Relaxed structures: Cs3NaMo2O8

One point defect at a time was put into Cs3NaMo2O8: Cs interstitial; He interstitial. The perfect cell has 28 atoms. Its lattice was held, and the atoms relaxed.

Cs3NaMo2O8 (P-3m1), relaxed in r2SCAN (VASP):
{"group": "P-3m1", "cell": {"a": 6.33, "c": 8.231}, "sites": [["Cs", "1a", 0, 0, 0], ["Cs", "2d", "1/3", "2/3", 0.6689], ["Mo", "2d", "1/3", "2/3", 0.2356], ["Na", "1b", 0, 0, 0.5], ["O", "2d", "1/3", "2/3", 0.0221], ["O", "6i", 0.1811, 0.3621, 0.3113]]}

Cs3NaMo2O8 (P-3m1), relaxed in PBEsol (VASP):
{"group": "P-3m1", "cell": {"a": 6.29, "c": 8.162}, "sites": [["Cs", "1a", 0, 0, 0], ["Cs", "2d", "1/3", "2/3", 0.6665], ["Mo", "2d", "1/3", "2/3", 0.2321], ["Na", "1b", 0, 0, 0.5], ["O", "2d", "1/3", "2/3", 0.0168], ["O", "6i", 0.1802, 0.3603, 0.3084]]}

Cs3NaMo2O8 (P-3m1), relaxed in HSE06 (VASP):
{"group": "P-3m1", "cell": {"a": 6.396, "c": 8.274}, "sites": [["Cs", "1a", 0, 0, 0], ["Cs", "2d", "1/3", "2/3", 0.673], ["Mo", "2d", "1/3", "2/3", 0.2362], ["Na", "1b", 0, 0, 0.5], ["O", "2d", "1/3", "2/3", 0.0256], ["O", "6i", 0.1836, 0.3672, 0.3103]]}

A neutral He interstitial in Cs3NaMo2O8 (P-3m1), 28-atom cell, relaxed in r2SCAN (VASP):
29
Lattice="6.3301 0 0 -3.165 5.482 0 0 0 16.4624" pbc="T T T"
Cs 0.187 0.202 0.067
He 1.964 3.265 0.055
O 3.335 1.236 0.321
Mo 3.355 1.616 2.037
O 3.332 3.362 2.367
Cs 0.162 3.539 2.724
O 1.899 0.907 2.785
O 4.813 0.907 2.777
Na -3.014 5.439 4.224
Cs 3.285 1.766 5.598
O -1.333 4.413 5.696
O 1.565 4.417 5.707
O 0.119 1.915 5.77
Mo 0.114 3.6 6.342
O 0.108 3.655 8.098
Cs -3.119 5.435 8.297
O 3.222 1.855 8.497
Mo 3.17 1.833 10.253
O 1.708 0.995 10.824
O 4.598 0.987 10.9
O 3.152 3.498 10.888
Cs -0.004 3.662 10.998
Na -0.003 0.042 12.368
O -0.059 2.034 13.811
O -1.519 4.556 13.821
Cs 3.089 1.844 13.87
O 1.349 4.505 14.224
Mo -0.173 3.649 14.559
O -0.487 3.443 16.277

A neutral He interstitial in Cs3NaMo2O8 (P-3m1), 28-atom cell, relaxed in PBEsol (VASP):
29
Lattice="6.29 0 0 -3.145 5.4473 0 0 0 16.3236" pbc="T T T"
Cs 0.225 0.259 0.063
He 1.989 3.357 0.088
O 3.295 1.298 0.279
Mo 3.339 1.632 2.004
O 3.323 3.37 2.374
O 1.891 0.907 2.749
O 4.803 0.905 2.713
Cs 0.162 3.524 2.725
Na -2.995 5.348 4.171
Cs 3.257 1.709 5.544
O 1.549 4.329 5.611
O -1.345 4.33 5.656
O 0.103 1.836 5.825
Mo 0.112 3.547 6.314
O 0.155 3.714 8.063
Cs 3.131 5.296 8.225
O 3.25 1.93 8.389
Mo 3.127 1.809 10.138
O 1.649 0.946 10.625
O 4.534 0.938 10.796
O 3.085 3.444 10.842
Cs -0.037 3.614 10.908
Na 6.245 0.022 12.276
Cs 3.082 1.844 13.73
O -0.046 2.031 13.704
O -1.5 4.554 13.729
O 1.371 4.5 14.097
Mo -0.147 3.646 14.45
O -0.433 3.442 16.173

A neutral He interstitial in Cs3NaMo2O8 (P-3m1), 28-atom cell, relaxed in HSE06 (VASP):
29
Lattice="6.3959 0 0 -3.198 5.539 0 0 0 16.5477" pbc="T T T"
He 2.016 3.336 0.014
Cs 0.182 0.205 0.07
O 3.29 1.248 0.37
Mo 3.342 1.632 2.071
O 3.329 3.367 2.372
Cs 0.114 3.577 2.709
O 1.907 0.936 2.841
O 4.804 0.937 2.789
Na -3.09 5.512 4.279
Cs 3.289 1.796 5.668
O -1.362 4.446 5.749
O 1.518 4.443 5.689
O 0.081 1.965 5.891
Mo 0.092 3.663 6.382
O 0.14 3.808 8.119
Cs 3.228 5.438 8.341
O 3.328 1.975 8.565
Mo 3.25 1.857 10.302
O 1.791 0.997 10.811
O 4.662 0.99 10.918
O 3.219 3.482 10.997
Cs 0.04 3.694 11.021
Na 0.054 0.036 12.398
O -0.041 2.066 13.842
O -1.498 4.569 13.907
Cs 3.147 1.828 13.973
O 1.345 4.52 14.297
Mo -0.156 3.655 14.613
O -0.447 3.415 16.318
